Relaxed structures: LaNi5

In LaNi5, every Ni atom was replaced by Co, Pd or Pt. Each began in the structure of LaNi5, and the atoms and the lattice relaxed within its symmetry.

LaPt5 (P6/mmm), relaxed in PBE (VASP):
{"group": "P6/mmm", "cell": {"a": 5.446, "c": 4.439}, "sites": [["La", "1a", 0, 0, 0], ["Pt", "2c", "1/3", "2/3", 0], ["Pt", "3g", 0, 0.5, 0.5]]}

LaPd5 (P6/mmm), held on the lattice of LaNi5, relaxed in PBE (VASP):
{"group": "P6/mmm", "cell": {"a": 5.0, "c": 3.983}, "sites": [["La", "1a", 0, 0, 0], ["Pd", "2c", "1/3", "2/3", 0], ["Pd", "3g", 0, 0.5, 0.5]]}
